Relaxed structures: W4SSe7

In W4SSe7, one Se atom in 21 (site 2 of 7) was replaced by As, Br or Bi. All runs used one cell of 36 atoms, in which the atoms and the lattice relaxed.

As substituting for Se (site 2 of 7) in W4SSe7 (P3m1), 1 in 21, relaxed in PBE+D3(BJ) (VASP):
{"group": "P31m", "cell": {"a": 5.658, "c": 25.299}, "sites": [["As", "1a", 0, 0, 0.8036], ["S", "3c", 0, 0.3318, 0.6908], ["Se", "1a", 0, 0, 0.31], ["Se", "1a", 0, 0, 0.4437], ["Se", "1a", 0, 0, 0.9377], ["Se", "2b", "1/3", "2/3", 0.31], ["Se", "2b", "1/3", "2/3", 0.4437], ["Se", "2b", "1/3", "2/3", 0.8046], ["Se", "2b", "1/3", "2/3", 0.9382], ["Se", "3c", 0, 0.3333, 0.0569], ["Se", "3c", 0, 0.3333, 0.1906], ["Se", "3c", 0, 0.3338, 0.5634], ["W", "1a", 0, 0, 0.1238], ["W", "1a", 0, 0, 0.6305], ["W", "2b", "1/3", "2/3", 0.1238], ["W", "2b", "1/3", "2/3", 0.6309], ["W", "3c", 0, 0.3324, 0.8709], ["W", "3c", 0, 0.3333, 0.3769]]}

Br substituting for Se (site 2 of 7) in W4SSe7 (P3m1), 1 in 21, spin-polarized, relaxed in PBE+D3(BJ) (VASP):
{"group": "P31m", "cell": {"a": 5.641, "c": 25.453}, "sites": [["Br", "1a", 0, 0, 0.803], ["S", "3c", 0, 0.3335, 0.6889], ["Se", "1a", 0, 0, 0.3098], ["Se", "1a", 0, 0, 0.4432], ["Se", "1a", 0, 0, 0.9382], ["Se", "2b", "1/3", "2/3", 0.3099], ["Se", "2b", "1/3", "2/3", 0.4431], ["Se", "2b", "1/3", "2/3", 0.8047], ["Se", "2b", "1/3", "2/3", 0.9406], ["Se", "3c", 0, 0.333, 0.0581], ["Se", "3c", 0, 0.3333, 0.5617], ["Se", "3c", 0, 0.3334, 0.1914], ["W", "1a", 0, 0, 0.1248], ["W", "1a", 0, 0, 0.6289], ["W", "2b", "1/3", "2/3", 0.1247], ["W", "2b", "1/3", "2/3", 0.6289], ["W", "3c", 0, 0.3331, 0.3765], ["W", "3c", 0, 0.3422, 0.8729]]}

Bi substituting for Se (site 2 of 7) in W4SSe7 (P3m1), 1 in 21, spin-polarized, relaxed in PBE+D3(BJ) (VASP):
{"group": "P31m", "cell": {"a": 5.65, "c": 25.766}, "sites": [["Bi", "1a", 0, 0, 0.7932], ["S", "3c", 0, 0.6654, 0.6838], ["Se", "1a", 0, 0, 0.3095], ["Se", "1a", 0, 0, 0.441], ["Se", "1a", 0, 0, 0.9427], ["Se", "2b", "1/3", "2/3", 0.3095], ["Se", "2b", "1/3", "2/3", 0.441], ["Se", "2b", "1/3", "2/3", 0.8118], ["Se", "2b", "1/3", "2/3", 0.9442], ["Se", "3c", 0, 0.6666, 0.1924], ["Se", "3c", 0, 0.6668, 0.0609], ["Se", "3c", 0, 0.667, 0.5584], ["W", "1a", 0, 0, 0.1267], ["W", "1a", 0, 0, 0.6247], ["W", "2b", "1/3", "2/3", 0.1267], ["W", "2b", "1/3", "2/3", 0.6244], ["W", "3c", 0, 0.6655, 0.8783], ["W", "3c", 0, 0.6667, 0.3753]]}
